Crystal record: Pd2AgAu (P-6m2)

This crystal was modelled from Pd2AgIn (P-6m2; itself made from In by substitution) by replacing In by Au.

How was it computed?
Structure relaxed by PBEsol in the program VASP. Relaxed separately: the machine-learned potential PET-MAD-S 1.6.

Computing times, on virtual CPUs of a shared server
Method | k-points | One run
PBEsol (VASP) | 13×13×4 | not given
r2SCAN (GPAW) | 13×13×4 | 10 min on 2 CPUs
PET-MAD-S 1.6 | n/a | under 1 s on 1 CPU
One run is the wall time to compute the 4-atom cell from scratch, at fixed geometry with those k-points, plus any analysis of its bands, orbitals and charges, which differs between methods.

The plasma energy is the unscreened one, from the bands' slopes on the Fermi surface, which was sampled on a fine grid of its own, and not on the k-mesh. It is not the plasmon's energy, which is shifted by transitions between bands. Among metals that have been measured, Drude fits to optical data mostly come within 10% of such values for simple and noble metals. They are up to about 40% lower for transition metals and their compounds, and lower still for strongly correlated ones. The mean over directions is a root mean square. Spin-orbit coupling can matter with Au: in tests on metals with 5d elements, it lowered the plasma energy by 5% typically and 17% at most. The product ρλ of resistivity and mean free path follows from the Fermi surface alone, which was sampled on a fine grid of its own, and not on the k-mesh. It assumes one mean free path λ for all electrons, and gives neither ρ nor λ by itself. The smaller it is, the less resistivity a thin film's or wire's surfaces add. As a guide to real films it is rough: among metals that have been measured, fits to resistivity against thickness match it for some, and are larger for most, at times tenfold. The mean over directions is a harmonic one, and can be far from the value in any one direction: here the values in the basal plane and along c differ by a factor of up to 2.0. Spin-orbit coupling can matter with Au: in tests on W and Pt, it raised ρλ by 10 to 25%.

Where are the atoms?
{"space_group": "P-6m2 (No. 187)", "abc_angstrom": [2.798, 2.798, 9.219], "angles": [90, 90, 120], "sites": [["Pd", "2i", 0.6667, 0.3333, 0.2515], ["Ag", "1d", 0.3333, 0.6667, 0.5], ["Au", "1a", 0, 0, 0]]}

What does the calculation predict?
Property | Method and value
Formation energy (eV/atom) | PBEsol gives −0.045, PET-MAD-S 1.6 gives −0.032
Volume per atom (Å³) | PBEsol gives 15.62, PET-MAD-S 1.6 gives 16.22
Drude plasma energy (mean over directions), in eV | PBEsol gives 6.03
Resistivity times mean free path, ρλ (mean over directions), in 10⁻¹⁶ Ω m² | PBEsol gives 9.0

It has no band gap in PBEsol, and the states at the Fermi level are mainly Pd d.

What has been measured?
A sample of this composition has been made, with a cell that fits Fm-3m (Iyengar et al., 1978).

What is known of its stability?
At 0 K, PBEsol finds no imaginary vibration at the zone centre.